Relaxed structures: SrHfO3

In SrHfO3, one Sr atom in 8 was replaced by Ti or Ta. All runs used one cell of 40 atoms, in which the atoms and the lattice relaxed.

Ti substituting for Sr in SrHfO3 (I4/mcm), 1 in 8, spin-polarized, relaxed in r2SCAN (VASP):
{"group": "I-4m2", "cell": {"a": 8.091, "c": 16.355}, "sites": [["Hf", "16j", 0.2478, 0.2496, 0.6268], ["O", "8g", 0.2364, 0.2364, 0.5], ["O", "8h", 0.2249, 0.2751, 0.75], ["O", "8i", 0, 0.1899, 0.6245], ["O", "8i", 0, 0.2018, 0.123], ["O", "8i", 0, 0.2986, 0.8834], ["O", "8i", 0, 0.3135, 0.354], ["Sr", "2a", 0, 0, 0], ["Sr", "2b", 0, 0, 0.5], ["Sr", "2d", 0, 0.5, 0.75], ["Sr", "4e", 0, 0, 0.2505], ["Sr", "4f", 0, 0.5, 0.0042], ["Ti", "2c", 0, 0.5, 0.25]]}

Ti substituting for Sr in SrHfO3 (I4/mcm), 1 in 8, spin-polarized, relaxed in PBEsol (VASP):
{"group": "I-4m2", "cell": {"a": 8.055, "c": 16.296}, "sites": [["Hf", "16j", 0.2478, 0.2492, 0.6269], ["O", "8g", 0.2345, 0.2345, 0.5], ["O", "8h", 0.2223, 0.2777, 0.75], ["O", "8i", 0, 0.1862, 0.6247], ["O", "8i", 0, 0.1997, 0.122], ["O", "8i", 0, 0.3005, 0.8841], ["O", "8i", 0, 0.3178, 0.3516], ["Sr", "2a", 0, 0, 0], ["Sr", "2b", 0, 0, 0.5], ["Sr", "2d", 0, 0.5, 0.75], ["Sr", "4e", 0, 0, 0.2502], ["Sr", "4f", 0, 0.5, 0.004], ["Ti", "2c", 0, 0.5, 0.25]]}

Ta substituting for Sr in SrHfO3 (I4/mcm), 1 in 8, spin-polarized, relaxed in r2SCAN (VASP):
{"group": "I-4m2", "cell": {"a": 8.075, "c": 16.397}, "sites": [["Hf", "16j", 0.2486, 0.2503, 0.6268], ["O", "8g", 0.2346, 0.2346, 0.5], ["O", "8h", 0.2231, 0.2769, 0.75], ["O", "8i", 0, 0.1871, 0.6252], ["O", "8i", 0, 0.1975, 0.1201], ["O", "8i", 0, 0.2995, 0.8835], ["O", "8i", 0, 0.3245, 0.3553], ["Sr", "2a", 0, 0, 0], ["Sr", "2b", 0, 0, 0.5], ["Sr", "2d", 0, 0.5, 0.75], ["Sr", "4e", 0, 0, 0.2492], ["Sr", "4f", 0, 0.5, 0.0036], ["Ta", "2c", 0, 0.5, 0.25]]}

Ta substituting for Sr in SrHfO3 (I4/mcm), 1 in 8, spin-polarized, relaxed in PBEsol (VASP):
{"group": "I-4m2", "cell": {"a": 8.04, "c": 16.349}, "sites": [["Hf", "16j", 0.2487, 0.2501, 0.6269], ["O", "8g", 0.2331, 0.2331, 0.5], ["O", "8h", 0.2215, 0.2785, 0.75], ["O", "8i", 0, 0.1841, 0.6254], ["O", "8i", 0, 0.1957, 0.1189], ["O", "8i", 0, 0.3015, 0.8839], ["O", "8i", 0, 0.3276, 0.3527], ["Sr", "2a", 0, 0, 0], ["Sr", "2b", 0, 0, 0.5], ["Sr", "2d", 0, 0.5, 0.75], ["Sr", "4e", 0, 0, 0.2491], ["Sr", "4f", 0, 0.5, 0.0032], ["Ta", "2c", 0, 0.5, 0.25]]}
